Relaxed structures: LuYNi2In

Films of LuYNi2In with (010) faces were cut to different thicknesses. Each has the bulk's composition, and bare surfaces. Indices refer to the conventional cell of the ordered crystal (Amm2). The in-plane lattice was held at the bulk's, and all atoms relaxed.

The (010) surface of LuYNi2In (Amm2), 3.8 Å film, relaxed in PBEsol (VASP):
10
Lattice="13.9751 0 0 0 3.5823 0 0 0 14.9136" pbc="T T F"
Y 11.703 1.791 6.281
Lu 2.312 1.791 6.42
Ni 9.497 0 6.714
Ni 4.446 0 6.79
In 6.98 0 6.857
Ni 11.433 0 8.124
In 13.967 0 8.056
Ni 2.509 0 8.2
Lu 9.3 1.791 8.493
Y 4.716 1.791 8.633

The (010) surface of LuYNi2In (Amm2), 5.7 Å film, relaxed in PBEsol (VASP):
15
Lattice="13.9751 0 0 0 3.5823 0 0 0 16.8272" pbc="T T F"
In 6.997 0 6.419
Ni 4.291 0 6.52
Y 11.883 1.791 6.544
Ni 9.641 0 6.554
Lu 2.12 1.791 6.62
Ni 2.748 0 8.414
Ni 11.194 0 8.414
In 13.973 0 8.414
Y 5.022 1.791 8.414
Lu 9.002 1.791 8.414
Lu 2.12 1.791 10.207
Ni 4.291 0 10.308
Ni 9.641 0 10.273
Y 11.883 1.791 10.283
In 6.997 0 10.409

The (010) surface of LuYNi2In (Amm2), 7.7 Å film, relaxed in PBEsol (VASP):
20
Lattice="13.9751 0 0 0 3.5823 0 0 0 18.7408" pbc="T T F"
In 6.991 0 6.427
Ni 4.351 0 6.55
Y 11.762 1.791 6.491
Ni 9.571 0 6.592
Lu 2.233 1.791 6.565
In 0.012 0 8.145
Ni 2.76 0 8.368
Ni 11.173 0 8.369
Y 5.107 1.791 8.448
Lu 8.929 1.791 8.476
Lu 1.942 1.791 10.265
Y 12.095 1.791 10.293
Ni 4.185 0 10.372
Ni 9.748 0 10.373
In 7 0 10.596
Ni 2.583 0 12.149
Ni 11.338 0 12.191
Y 4.775 1.791 12.249
Lu 9.22 1.791 12.175
In 0.003 0 12.314
